Relaxed structures: RbInS2

In RbInS2, a fraction x of the S atoms was replaced by Se. Every composition used one cell of 8 atoms with 4 of these sites, and the atoms and the lattice relaxed.

RbInS2 (R-3m), relaxed in HSE06 (VASP):
{"group": "R-3m", "cell": {"a": 3.926, "c": 22.765}, "sites": [["In", "3b", 0, 0, 0.5], ["Rb", "3a", 0, 0, 0], ["S", "6c", 0, 0, 0.2283]]}

Rb2In2SeS3 (Pm), relaxed in PBEsol (VASP):
{"group": "Pm", "cell": {"a": 6.84, "b": 3.954, "c": 7.932, "beta": 106.75}, "sites": [["In", "1a", 0.5022, 0, 0.4954], ["In", "1b", 0.995, 0.5, 0.4961], ["Rb", "1a", 0.994, 0, 0.0014], ["Rb", "1b", 0.5089, 0.5, 0.01], ["S", "1a", 0.7711, 0, 0.3117], ["S", "1b", 0.2694, 0.5, 0.3106], ["S", "1b", 0.7269, 0.5, 0.6811], ["Se", "1a", 0.2324, 0, 0.6937]]}

Rb2In2SeS3 (Pm), relaxed in r2SCAN (VASP):
{"group": "Pm", "cell": {"a": 6.878, "b": 3.977, "c": 8.025, "beta": 106.63}, "sites": [["In", "1a", 0.5021, 0, 0.4956], ["In", "1b", 0.9952, 0.5, 0.4964], ["Rb", "1a", 0.9936, 0, 0.0013], ["Rb", "1b", 0.5092, 0.5, 0.0094], ["S", "1a", 0.7716, 0, 0.3134], ["S", "1b", 0.2699, 0.5, 0.3119], ["S", "1b", 0.7265, 0.5, 0.6797], ["Se", "1a", 0.2319, 0, 0.6923]]}

RbInSeS (P2/m), relaxed in PBEsol (VASP):
{"group": "P2/m", "cell": {"a": 6.914, "b": 4.001, "c": 8.026, "beta": 106.69}, "sites": [["In", "1f", 0, 0.5, 0.5], ["In", "1g", 0.5, 0, 0.5], ["Rb", "1a", 0, 0, 0], ["Rb", "1e", 0.5, 0.5, 0], ["S", "2n", 0.2719, 0.5, 0.3173], ["Se", "2m", 0.2316, 0, 0.694]]}

RbInSeS (P2/m), relaxed in r2SCAN (VASP):
{"group": "P2/m", "cell": {"a": 6.954, "b": 4.025, "c": 8.118, "beta": 106.6}, "sites": [["In", "1f", 0, 0.5, 0.5], ["In", "1g", 0.5, 0, 0.5], ["Rb", "1a", 0, 0, 0], ["Rb", "1e", 0.5, 0.5, 0], ["S", "2n", 0.2723, 0.5, 0.3185], ["Se", "2m", 0.2311, 0, 0.6925]]}

Rb2In2Se3S (Pm), relaxed in PBEsol (VASP):
{"group": "Pm", "cell": {"a": 6.99, "b": 4.043, "c": 8.102, "beta": 106.74}, "sites": [["In", "1a", 0.5048, 0, 0.5033], ["In", "1b", 0.9977, 0.5, 0.5052], ["Rb", "1a", 0.9898, 0, 0.99], ["Rb", "1b", 0.5059, 0.5, 0.9991], ["S", "1b", 0.7279, 0.5, 0.6839], ["Se", "1a", 0.2333, 0, 0.6959], ["Se", "1a", 0.7715, 0, 0.3117], ["Se", "1b", 0.2691, 0.5, 0.3109]]}

Rb2In2Se3S (Pm), relaxed in r2SCAN (VASP):
{"group": "Pm", "cell": {"a": 7.032, "b": 4.067, "c": 8.191, "beta": 106.65}, "sites": [["In", "1a", 0.5045, 0, 0.5031], ["In", "1b", 0.9977, 0.5, 0.5049], ["Rb", "1a", 0.9898, 0, 0.9907], ["Rb", "1b", 0.5064, 0.5, 0.999], ["S", "1b", 0.7276, 0.5, 0.6825], ["Se", "1a", 0.2327, 0, 0.6945], ["Se", "1a", 0.7717, 0, 0.3132], ["Se", "1b", 0.2697, 0.5, 0.312]]}

RbInSe2 (C2/m), relaxed in HSE06 (VASP):
{"group": "C2/m", "cell": {"a": 7.107, "b": 4.105, "c": 8.261, "beta": 106.67}, "sites": [["In", "2d", 0, 0.5, 0.5], ["Rb", "2a", 0, 0, 0], ["Se", "4i", 0.2291, 0, 0.6872]]}

RbInSe2 (C2/m), relaxed in PBEsol (VASP):
{"group": "C2/m", "cell": {"a": 7.067, "b": 4.084, "c": 8.185, "beta": 106.74}, "sites": [["In", "2d", 0, 0.5, 0.5], ["Rb", "2a", 0, 0, 0], ["Se", "4i", 0.2301, 0, 0.6899]]}

RbInSe2 (C2/m), relaxed in r2SCAN (VASP):
{"group": "C2/m", "cell": {"a": 7.113, "b": 4.11, "c": 8.271, "beta": 106.66}, "sites": [["In", "2d", 0, 0.5, 0.5], ["Rb", "2a", 0, 0, 0], ["Se", "4i", 0.2297, 0, 0.6886]]}
